Relaxed structures: InAl4Te7

In InAl4Te7, one Al atom in 16 (site 2 of 2) was replaced by Ge or Pb. All runs used one cell of 48 atoms, in which the atoms and the lattice relaxed.

InAl4Te7 (Pmn21), relaxed in r2SCAN:
{"group": "Pmn2_1", "cell": {"a": 17.334, "b": 7.074, "c": 6.927}, "sites": [["Al", "4b", 0.1218, 0.6496, 0.1692], ["Al", "4b", 0.2487, 0.8409, 0.681], ["In", "2a", 0, 0.0697, 0.0042], ["Te", "2a", 0, 0.8049, 0.334], ["Te", "4b", 0.1146, 0.7227, 0.8008], ["Te", "4b", 0.1181, 0.2973, 0.2833], ["Te", "4b", 0.2475, 0.1996, 0.7958]]}

InAl4Te7 (Pmn21), relaxed in PBEsol:
{"group": "Pmn2_1", "cell": {"a": 17.06, "b": 6.92, "c": 6.771}, "sites": [["Al", "4b", 0.1217, 0.6441, 0.1729], ["Al", "4b", 0.2492, 0.8434, 0.6811], ["In", "2a", 0, 0.058, 0.992], ["Te", "2a", 0, 0.8083, 0.345], ["Te", "4b", 0.1127, 0.7146, 0.7947], ["Te", "4b", 0.1147, 0.2863, 0.2919], ["Te", "4b", 0.2422, 0.2115, 0.7901]]}

Pb substituting for Al (site 2 of 2) in InAl4Te7 (Pmn21), 1 in 16, relaxed in r2SCAN:
48
Lattice="0.0295 7.2919 7.2243 0.1039 -6.8528 6.7782 17.5572 -0.0885 0.1642" pbc="T T T"
Te 1.171 0.709 1.034
Te 4.412 -1.411 1.492
Te 13.297 -1.279 1.495
Pb 4.117 1.54 2.136
Al 13.259 1.269 2.352
In 8.976 0.409 3.431
Te 15.381 -1.942 4.898
Te 6.887 -1.793 4.887
Te 10.788 -1.631 4.858
Te 0.081 1.423 4.859
Te 13.229 1.615 5.027
Te 2.318 4.899 4.987
Te 4.444 1.458 5.157
Te 2.184 -2.122 5.36
Al 1.954 -4.695 5.705
Al 15.383 -4.403 5.752
Al 13.2 -0.902 5.793
Al 4.522 -1.088 5.851
Al 2.172 2.442 6.042
Al 15.531 2.531 5.982
Al 4.472 6.055 6.065
In 17.351 -0.718 7.469
Te 15.527 -4.525 8.327
Te 9.001 -1.016 8.322
Te 8.881 5.966 8.411
Te 13.287 -1.063 8.488
Te 15.476 2.463 8.544
Te 10.979 -4.668 8.6
Te 4.683 -1.223 8.556
Te 2.212 2.235 8.598
Te 10.908 2.474 8.732
Te 6.846 2.386 8.767
Te 7.183 -4.695 8.866
Al 13.243 1.482 9.333
Al 4.508 1.366 9.356
Al 6.973 -2.169 9.523
Al 11.076 -2.165 9.455
Al 11.052 4.936 9.542
Al 6.72 4.878 9.57
In 8.902 0.842 10.654
Te 17.464 1.892 11.565
Te 15.575 -1.798 11.892
Te 11.011 -1.7 12.023
Te 13.189 1.763 12.029
Te 6.955 -1.574 12.063
Te 4.385 1.714 12.052
Al 13.301 -0.734 12.832
In 0.297 -0.402 12.914

Pb substituting for Al (site 2 of 2) in InAl4Te7 (Pmn21), 1 in 16, relaxed in PBEsol:
48
Lattice="0.0242 7.1908 7.1166 0.1123 -6.641 6.5592 17.3129 -0.1037 0.1662" pbc="T T T"
Te 1.125 0.692 1.099
Te 4.277 -1.397 1.506
Te 13.221 -1.317 1.514
Pb 4.085 1.576 1.997
Al 13.053 1.242 2.308
In 8.789 0.27 3.511
Te 0.07 1.426 4.662
Te 6.812 -1.816 4.804
Te 15.245 -1.779 4.756
Te 10.652 -1.745 4.818
Te 4.463 1.574 5.006
Te 12.929 1.661 4.963
Te 2.087 -1.925 5.214
Te 10.676 5.048 5.217
Te 6.781 5.164 5.269
Al 1.931 -4.5 5.558
Al 15.189 -4.242 5.591
Al 4.453 -0.971 5.682
Al 13.028 -0.864 5.679
Al 15.282 2.524 5.805
Al 2.142 2.462 5.86
In 17.073 -0.555 7.387
Te 8.895 -0.899 8.024
Te 15.396 -4.385 8.159
Te 8.783 5.948 8.209
Te 10.758 -4.575 8.337
Te 4.58 -1.18 8.374
Te 13.201 -1.062 8.357
Te 2.135 2.253 8.416
Te 15.31 2.478 8.37
Te 6.815 2.349 8.529
Te 10.718 2.435 8.461
Te 7.149 -4.574 8.589
Al 4.458 1.414 9.133
Al 13.055 1.499 9.127
Al 10.918 -2.099 9.203
Al 6.908 -2.068 9.277
Al 6.641 4.825 9.344
Al 10.918 4.862 9.361
In 8.838 0.812 10.462
Te 17.233 1.972 11.262
Te 2.378 -1.729 11.375
Te 15.337 -1.606 11.492
Te 4.386 1.893 11.81
Te 12.928 1.91 11.798
Al 4.509 -0.64 12.544
Al 13.093 -0.601 12.547
In 0.272 -0.284 12.633
